Ru8GeSi7 (Cm)

Ru8GeSi7 was modelled from Ni8GeSi7 (Cm; itself made from NiSi by substitution) by replacing Ni by Ru.

Method
We optimised the atoms and lattice with plane-wave PBEsol in VASP, keeping the symmetry. For comparison we relaxed it with the machine-learned potential MACE-MPA-0.

Computing times, on virtual CPUs of a shared Intel Xeon (Granite Rapids) server
Method | k-points | One run
PBEsol (VASP) | 6×6×6 | not given
r2SCAN (our DFT code) | 6×6×6 | 8.1 min on 1 CPU
MACE-MPA-0 | n/a | under 1 s on 1 CPU
One run is the wall time to compute the 16-atom cell from scratch, at fixed geometry with those k-points, plus any analysis of its bands, orbitals and charges, which differs between methods.

The cell's proportions changed by 29% as it relaxed. The density of states is a broadened average over interpolated bands, and can be 20% or more from the value at the Fermi level itself.

Structure
data_Ru8GeSi7
_symmetry_space_group_name_H-M 'Cm'
_symmetry_Int_Tables_number 8
_cell_length_a 12.674
_cell_length_b 5.891
_cell_length_c 5.761
_cell_angle_alpha 90
_cell_angle_beta 90.17
_cell_angle_gamma 90
loop_
_atom_site_label
_atom_site_fract_x
_atom_site_fract_y
_atom_site_fract_z
Si1 0.4015 0.2469 0.8139
Si2 0.3483 0 0.1845
Si3 0.0987 0.2499 0.3163
Si4 0.1511 0 0.6819
Si5 0.6511 0 0.6842
Ru1 0.4734 0 0.51
Ru2 0.2757 0.2476 0.4916
Ru3 0.5269 0 0.0115
Ru4 0.2217 0.2462 0.987
Ru5 0.975 0 0.5159
Ru6 0.0293 0 0.0089
Ge1 0.8499 0 0.1854

Stability
At 0 K, MACE-MPA-0 finds no imaginary vibration in a supercell of 32 atoms.

Properties
Property | Method and value
Formation energy (eV/atom) | PBEsol gives −0.562, MACE-MPA-0 gives −0.554
Volume per atom (Å³) | PBEsol gives 13.44, MACE-MPA-0 gives 13.98
Bulk modulus (GPa) | MACE-MPA-0 gives 198
Density of states within 0.4 eV of E_F (states/eV per atom) | PBEsol gives 0.65

It has no band gap in PBEsol, and the states at the Fermi level are mainly Ru d.